Relaxed structures: Hf7TiC2N2

In Hf7TiC2N2, one Hf atom in 21 (site 4 of 5) was replaced by Zr or W. All runs used one cell of 36 atoms, in which the atoms and the lattice relaxed.

Hf7TiC2N2 (Pmm2), relaxed in HSE06:
{"group": "Pmm2", "cell": {"a": 3.267, "b": 7.618, "c": 7.451}, "sites": [["C", "1b", 0, 0.5, 0.513], ["C", "1c", 0.5, 0, 0.5009], ["Hf", "1c", 0.5, 0, 0.2015], ["Hf", "1c", 0.5, 0, 0.7996], ["Hf", "1d", 0.5, 0.5, 0.2961], ["Hf", "2g", 0, 0.2053, 0.5067], ["Hf", "2g", 0, 0.2978, 0.9925], ["N", "1a", 0, 0, 0.0029], ["N", "1d", 0.5, 0.5, 0.9886], ["Ti", "1d", 0.5, 0.5, 0.699]]}

Hf7TiC2N2 (Pmm2), relaxed in HSE12:
{"group": "Pmm2", "cell": {"a": 3.265, "b": 7.614, "c": 7.446}, "sites": [["C", "1b", 0, 0.5, 0.5138], ["C", "1c", 0.5, 0, 0.5007], ["Hf", "1c", 0.5, 0, 0.2012], ["Hf", "1c", 0.5, 0, 0.7996], ["Hf", "1d", 0.5, 0.5, 0.2961], ["Hf", "2g", 0, 0.2053, 0.5068], ["Hf", "2g", 0, 0.2979, 0.9924], ["N", "1a", 0, 0, 0.0029], ["N", "1d", 0.5, 0.5, 0.9885], ["Ti", "1d", 0.5, 0.5, 0.6988]]}

Zr substituting for Hf (site 4 of 5) in Hf7TiC2N2 (Pmm2), 1 in 21, relaxed in r2SCAN:
36
Lattice="0 0 -7.4653 0 -7.6084 0 -9.8198 0 0" pbc="T T T"
N -6.527 0 -7.457
N -0.02 0 -7.457
N -3.273 0 -7.443
Zr -8.183 0 -5.95
Hf -4.907 0 -5.959
Hf -1.639 0 -5.959
Hf -8.183 -3.804 -5.254
Hf -4.912 -3.804 -5.258
Hf -1.635 -3.804 -5.258
Hf -6.545 -6.044 -3.675
Hf -3.273 -6.045 -3.687
Hf -0.001 -6.044 -3.675
C -6.546 -3.804 -3.653
C -3.273 -3.804 -3.654
C -0.001 -3.804 -3.653
Hf -6.545 -1.564 -3.675
Hf -3.273 -1.563 -3.687
Hf -0.001 -1.564 -3.675
C -8.183 0 -3.702
C -4.912 0 -3.728
C -1.635 0 -3.728
Ti -8.183 -3.804 -2.241
Ti -4.909 -3.804 -2.243
Ti -1.638 -3.804 -2.243
Hf -8.183 0 -1.484
Hf -4.902 0 -1.501
Hf -1.644 0 -1.501
Hf -6.545 -5.346 -0.058
Hf -3.273 -5.344 -0.053
Hf -0.002 -5.346 -0.058
N -8.183 -3.804 -0.08
N -4.909 -3.804 -0.082
N -1.637 -3.804 -0.082
Hf -6.545 -2.262 -0.058
Hf -3.273 -2.264 -0.053
Hf -0.002 -2.262 -0.058

Zr substituting for Hf (site 4 of 5) in Hf7TiC2N2 (Pmm2), 1 in 21, relaxed in PBEsol:
36
Lattice="0 0 -7.4168 0 -7.5647 0 -9.749 0 0" pbc="T T T"
N -6.482 0 -7.41
N -3.25 0 -7.398
N -0.017 0 -7.41
Zr -8.124 0 -5.911
Hf -4.872 0 -5.919
Hf -1.627 0 -5.919
Hf -8.124 -3.782 -5.219
Hf -4.876 -3.782 -5.223
Hf -1.623 -3.782 -5.223
Hf -6.498 -6.009 -3.653
Hf -3.25 -6.009 -3.664
Hf -0.001 -6.009 -3.653
Hf -6.498 -1.556 -3.653
Hf -3.25 -1.555 -3.664
Hf -0.001 -1.556 -3.653
C -8.124 0 -3.68
C -4.876 0 -3.704
C -1.623 0 -3.704
C -6.499 -3.782 -3.628
C -3.25 -3.782 -3.63
C 0 -3.782 -3.628
Ti -8.124 -3.782 -2.221
Ti -4.873 -3.782 -2.223
Ti -1.626 -3.782 -2.223
Hf -8.124 0 -1.477
Hf -4.868 0 -1.493
Hf -1.632 0 -1.493
Hf -6.498 -5.315 -0.059
Hf -3.25 -5.314 -0.055
Hf -0.002 -5.315 -0.059
N -8.124 -3.782 -0.077
N -4.874 -3.782 -0.079
N -1.625 -3.782 -0.079
Hf -3.25 -2.251 -0.055
Hf -6.498 -2.25 -0.059
Hf -0.002 -2.25 -0.059

Zr substituting for Hf (site 4 of 5) in Hf7TiC2N2 (Pmm2), 1 in 21, relaxed in HSE06:
36
Lattice="0 0 -7.4594 0 -7.6182 0 -9.8067 0 0" pbc="T T T"
N -6.522 0 -7.45
N -0.015 0 -7.45
N -3.269 0 -7.438
Zr -8.172 0 -5.953
Hf -4.903 0 -5.959
Hf -1.635 0 -5.959
Hf -4.905 -3.809 -5.25
Hf -1.633 -3.809 -5.25
Hf -8.172 -3.809 -5.247
Hf -6.537 -6.053 -3.674
Hf -3.269 -6.054 -3.683
Hf -0.001 -6.053 -3.674
Hf -6.537 -1.565 -3.674
Hf -3.269 -1.564 -3.683
Hf -0.001 -1.565 -3.674
C -8.172 0 -3.707
C -4.905 0 -3.726
C -1.633 0 -3.726
C -6.537 -3.809 -3.632
C -3.269 -3.809 -3.633
C -0.001 -3.809 -3.632
Ti -8.172 -3.809 -2.245
Ti -4.903 -3.809 -2.246
Ti -1.635 -3.809 -2.246
Hf -8.172 0 -1.484
Hf -4.897 0 -1.498
Hf -1.64 0 -1.498
Hf -6.537 -5.35 -0.059
Hf -3.269 -5.348 -0.055
Hf -0.001 -5.35 -0.059
N -8.172 -3.809 -0.084
N -4.903 -3.809 -0.084
N -1.635 -3.809 -0.084
Hf -6.537 -2.269 -0.059
Hf -3.269 -2.27 -0.055
Hf -0.001 -2.269 -0.059

W substituting for Hf (site 4 of 5) in Hf7TiC2N2 (Pmm2), 1 in 21, relaxed in r2SCAN:
36
Lattice="0 0 -7.3861 0 -7.6058 0 -9.7789 0 0" pbc="T T T"
N -9.74 0 -7.375
N -6.558 0 -7.375
N -3.26 0 -7.357
W -8.149 0 -5.887
Hf -4.911 0 -5.888
Hf -1.608 0 -5.888
Hf -8.149 -3.803 -5.196
Hf -4.879 -3.803 -5.199
Hf -1.641 -3.803 -5.199
C -8.149 0 -3.764
Hf -9.773 -6.04 -3.709
Hf -6.525 -6.04 -3.709
Hf -3.26 -6.041 -3.651
Hf -9.773 -1.566 -3.709
Hf -6.525 -1.566 -3.709
Hf -3.26 -1.565 -3.651
C -4.893 0 -3.675
C -1.626 0 -3.675
C -9.777 -3.803 -3.602
C -6.521 -3.803 -3.602
C -3.26 -3.803 -3.584
Ti -8.149 -3.803 -2.207
Ti -4.9 -3.803 -2.201
Ti -1.619 -3.803 -2.201
Hf -8.149 0 -1.513
Hf -4.908 0 -1.475
Hf -1.611 0 -1.475
N -8.149 -3.803 -0.068
N -4.9 -3.803 -0.072
N -1.619 -3.803 -0.072
Hf -9.76 -5.362 -0.006
Hf -6.538 -5.362 -0.006
Hf -3.26 -5.35 -0.037
Hf -3.26 -2.256 -0.037
Hf -9.76 -2.243 -0.006
Hf -6.538 -2.243 -0.006

W substituting for Hf (site 4 of 5) in Hf7TiC2N2 (Pmm2), 1 in 21, relaxed in PBEsol:
36
Lattice="0 0 -7.3411 0 -7.5626 0 -9.7098 0 0" pbc="T T T"
N -9.669 0 -7.323
N -6.514 0 -7.323
N -3.237 0 -7.315
W -8.092 0 -5.861
Hf -4.875 0 -5.851
Hf -1.598 0 -5.851
Hf -8.092 -3.781 -5.165
Hf -4.844 -3.781 -5.166
Hf -1.63 -3.781 -5.166
Hf -9.705 -6.005 -3.685
Hf -6.478 -6.005 -3.685
Hf -9.705 -1.558 -3.685
Hf -6.478 -1.558 -3.685
C -8.092 0 -3.747
C -4.857 0 -3.652
C -1.616 0 -3.652
Hf -3.237 -6.006 -3.626
C -9.709 -3.781 -3.582
C -6.474 -3.781 -3.582
C -3.237 -3.781 -3.564
Hf -3.237 -1.557 -3.626
Ti -8.092 -3.781 -2.19
Ti -4.865 -3.781 -2.184
Ti -1.608 -3.781 -2.184
Hf -8.092 0 -1.51
Hf -4.877 0 -1.465
Hf -1.596 0 -1.465
N -8.092 -3.781 -0.067
N -4.865 -3.781 -0.069
N -1.608 -3.781 -0.069
Hf -9.692 -5.33 -0.011
Hf -6.491 -5.33 -0.011
Hf -3.237 -5.319 -0.04
Hf -9.692 -2.233 -0.011
Hf -6.491 -2.233 -0.011
Hf -3.237 -2.243 -0.04

W substituting for Hf (site 4 of 5) in Hf7TiC2N2 (Pmm2), 1 in 21, relaxed in HSE06:
36
Lattice="0 0 -7.3793 0 -7.6145 0 -9.7657 0 0" pbc="T T T"
N -9.726 0 -7.371
N -6.55 0 -7.371
N -3.255 0 -7.349
W -8.138 0 -5.894
Hf -4.906 0 -5.884
Hf -1.605 0 -5.884
Hf -8.138 -3.807 -5.19
Hf -4.87 -3.807 -5.192
Hf -1.641 -3.807 -5.192
C -8.138 0 -3.764
Hf -9.758 -6.048 -3.707
Hf -6.518 -6.048 -3.707
Hf -9.758 -1.567 -3.707
Hf -6.518 -1.567 -3.707
C -4.888 0 -3.671
C -1.622 0 -3.671
Hf -3.255 -6.049 -3.646
C -9.765 -3.807 -3.586
C -6.512 -3.807 -3.586
C -3.255 -3.807 -3.563
Hf -3.255 -1.565 -3.646
Ti -8.138 -3.807 -2.211
Ti -4.894 -3.807 -2.202
Ti -1.617 -3.807 -2.202
Hf -8.138 0 -1.511
Hf -4.902 0 -1.47
Hf -1.609 0 -1.47
N -8.138 -3.807 -0.073
N -4.895 -3.807 -0.075
N -1.616 -3.807 -0.075
Hf -9.746 -5.366 -0.01
Hf -6.53 -5.366 -0.01
Hf -3.255 -5.353 -0.036
Hf -3.255 -2.261 -0.036
Hf -9.746 -2.248 -0.01
Hf -6.53 -2.248 -0.01

W substituting for Hf (site 4 of 5) in Hf7TiC2N2 (Pmm2), 1 in 21, relaxed in HSE12:
36
Lattice="0 0 -7.3736 0 -7.6106 0 -9.7588 0 0" pbc="T T T"
N -9.72 0 -7.368
N -6.544 0 -7.368
N -3.253 0 -7.343
W -8.132 0 -5.891
Hf -4.903 0 -5.88
Hf -1.603 0 -5.88
Hf -8.132 -3.805 -5.186
Hf -4.866 -3.805 -5.188
Hf -1.64 -3.805 -5.188
C -8.132 0 -3.759
Hf -9.75 -6.045 -3.705
Hf -6.514 -6.045 -3.705
Hf -9.75 -1.566 -3.705
Hf -6.514 -1.566 -3.705
C -4.886 0 -3.668
C -1.619 0 -3.668
Hf -3.253 -6.047 -3.643
C -6.507 -3.805 -3.579
C -3.253 -3.805 -3.554
C 0.001 -3.805 -3.579
Hf -3.253 -1.563 -3.643
Ti -8.132 -3.805 -2.211
Ti -4.89 -3.805 -2.201
Ti -1.616 -3.805 -2.201
Hf -8.132 0 -1.509
Hf -4.897 0 -1.468
Hf -1.609 0 -1.468
N -8.132 -3.805 -0.075
N -4.892 -3.805 -0.077
N -1.614 -3.805 -0.077
Hf -9.739 -5.363 -0.01
Hf -6.526 -5.363 -0.01
Hf -3.253 -5.349 -0.034
Hf -3.253 -2.261 -0.034
Hf -9.739 -2.247 -0.01
Hf -6.526 -2.247 -0.01
